Tetragonal Mn3Co3Ni2 from first principles

The starting structure is that of Fe3Pt (Pm-3m), with Pt replaced by Ni and Fe replaced by equal parts of Mn and Co in one ordered arrangement.

Method
Structure relaxed by PBEsol in the program VASP. Relaxed separately: the machine-learned potential SevenNet-0.

Computing times, on virtual CPUs of a shared server
Method | k-points | One run
PBEsol (VASP) | 10×10×5 | 1.7 min on 16 CPUs
SevenNet-0 | n/a | under 1 s on 1 CPU
One run is the wall time to compute the 8-atom cell from scratch, at fixed geometry with those k-points, plus any analysis of its bands, orbitals and charges, which differs between methods.

The formation energy's elemental references include antiferromagnetic fcc Mn. The spins were started parallel, and another order may lie lower. The k-mesh alone can make changes of about 3% in the density of states, so its trend here is hardly resolved.

Properties
Property | Method and value
Formation energy (eV/atom) | SevenNet-0 gives 0.089
Volume per atom (Å³) | SevenNet-0 gives 10.87
Bulk modulus (GPa) | SevenNet-0 gives 155

Stability
At 0 K, SevenNet-0 finds it unstable, with imaginary vibration in a supercell of 64 atoms (down to 46i cm⁻¹).

Structure
The crystal is tetragonal (P4mm). Its primitive cell in JSON:
{"lattice_angstrom": [[0.0, 0.0, 3.4594], [-3.4594, 0.0, 0.0], [0.0, -6.9686, 0.0]], "species": ["Mn", "Mn", "Mn", "Co", "Co", "Co", "Ni", "Ni"], "fractional": [[0.5, 0.5, 0.0059], [0.5, 0.0, 0.2508], [0.0, 0.5, 0.2508], [0.5, 0.5, 0.5013], [0.5, 0.0, 0.7465], [0.0, 0.5, 0.7465], [0.0, 0.0, 0.0], [0.0, 0.0, 0.4982]]}